Relaxed structures: Ba2TaZrO6

Hydrostatic pressure was applied to Ba2TaZrO6. The atoms and the lattice relaxed at each pressure.

Ba2TaZrO6 (P4/mmm), relaxed in PBE+rVV10L (VASP):
{"group": "P4/mmm", "cell": {"a": 4.154, "c": 8.339}, "sites": [["Ba", "2g", 0, 0, 0.2498], ["O", "2e", 0, 0.5, 0.5], ["O", "2f", 0, 0.5, 0], ["O", "2h", 0.5, 0.5, 0.257], ["Ta", "1d", 0.5, 0.5, 0.5], ["Zr", "1c", 0.5, 0.5, 0]]}

Ba2TaZrO6 (P4/mmm), at 2.5 GPa, relaxed in PBEsol (GPAW):
{"group": "P4/mmm", "cell": {"a": 4.106, "c": 8.241}, "sites": [["Ba", "2g", 0, 0, 0.2494], ["O", "2e", 0, 0.5, 0.5], ["O", "2f", 0, 0.5, 0], ["O", "2h", 0.5, 0.5, 0.2562], ["Ta", "1d", 0.5, 0.5, 0.5], ["Zr", "1c", 0.5, 0.5, 0]]}

Ba2TaZrO6 (P4/mmm), at 2.5 GPa, relaxed in PBE+rVV10L (VASP):
{"group": "P4/mmm", "cell": {"a": 4.134, "c": 8.298}, "sites": [["Ba", "2g", 0, 0, 0.2496], ["O", "2e", 0, 0.5, 0.5], ["O", "2f", 0, 0.5, 0], ["O", "2h", 0.5, 0.5, 0.2567], ["Ta", "1d", 0.5, 0.5, 0.5], ["Zr", "1c", 0.5, 0.5, 0]]}

Ba2TaZrO6 (P4/mmm), at 2.5 GPa, relaxed in r2SCAN (VASP):
{"group": "P4/mmm", "cell": {"a": 4.128, "c": 8.284}, "sites": [["Ba", "2g", 0, 0, 0.25], ["O", "2e", 0, 0.5, 0.5], ["O", "2f", 0, 0.5, 0], ["O", "2h", 0.5, 0.5, 0.2572], ["Ta", "1d", 0.5, 0.5, 0.5], ["Zr", "1c", 0.5, 0.5, 0]]}

Ba2TaZrO6 (P4/mmm), at 5 GPa, relaxed in PBEsol (GPAW):
{"group": "P4/mmm", "cell": {"a": 4.089, "c": 8.205}, "sites": [["Ba", "2g", 0, 0, 0.2493], ["O", "2e", 0, 0.5, 0.5], ["O", "2f", 0, 0.5, 0], ["O", "2h", 0.5, 0.5, 0.256], ["Ta", "1d", 0.5, 0.5, 0.5], ["Zr", "1c", 0.5, 0.5, 0]]}

Ba2TaZrO6 (P4/mmm), at 5 GPa, relaxed in PBE+rVV10L (VASP):
{"group": "P4/mmm", "cell": {"a": 4.116, "c": 8.26}, "sites": [["Ba", "2g", 0, 0, 0.2495], ["O", "2e", 0, 0.5, 0.5], ["O", "2f", 0, 0.5, 0], ["O", "2h", 0.5, 0.5, 0.2565], ["Ta", "1d", 0.5, 0.5, 0.5], ["Zr", "1c", 0.5, 0.5, 0]]}

Ba2TaZrO6 (P4/mmm), at 5 GPa, relaxed in r2SCAN (VASP):
{"group": "P4/mmm", "cell": {"a": 4.11, "c": 8.248}, "sites": [["Ba", "2g", 0, 0, 0.2498], ["O", "2e", 0, 0.5, 0.5], ["O", "2f", 0, 0.5, 0], ["O", "2h", 0.5, 0.5, 0.2569], ["Ta", "1d", 0.5, 0.5, 0.5], ["Zr", "1c", 0.5, 0.5, 0]]}

Ba2TaZrO6 (P4/mmm), at 7.5 GPa, relaxed in PBEsol (GPAW):
{"group": "P4/mmm", "cell": {"a": 4.072, "c": 8.171}, "sites": [["Ba", "2g", 0, 0, 0.2492], ["O", "2e", 0, 0.5, 0.5], ["O", "2f", 0, 0.5, 0], ["O", "2h", 0.5, 0.5, 0.2558], ["Ta", "1d", 0.5, 0.5, 0.5], ["Zr", "1c", 0.5, 0.5, 0]]}

Ba2TaZrO6 (P4/mmm), at 7.5 GPa, relaxed in PBE+rVV10L (VASP):
{"group": "P4/mmm", "cell": {"a": 4.098, "c": 8.225}, "sites": [["Ba", "2g", 0, 0, 0.2493], ["O", "2e", 0, 0.5, 0.5], ["O", "2f", 0, 0.5, 0], ["O", "2h", 0.5, 0.5, 0.2563], ["Ta", "1d", 0.5, 0.5, 0.5], ["Zr", "1c", 0.5, 0.5, 0]]}

Ba2TaZrO6 (P4/mmm), at 7.5 GPa, relaxed in r2SCAN (VASP):
{"group": "P4/mmm", "cell": {"a": 4.093, "c": 8.214}, "sites": [["Ba", "2g", 0, 0, 0.2497], ["O", "2e", 0, 0.5, 0.5], ["O", "2f", 0, 0.5, 0], ["O", "2h", 0.5, 0.5, 0.2567], ["Ta", "1d", 0.5, 0.5, 0.5], ["Zr", "1c", 0.5, 0.5, 0]]}
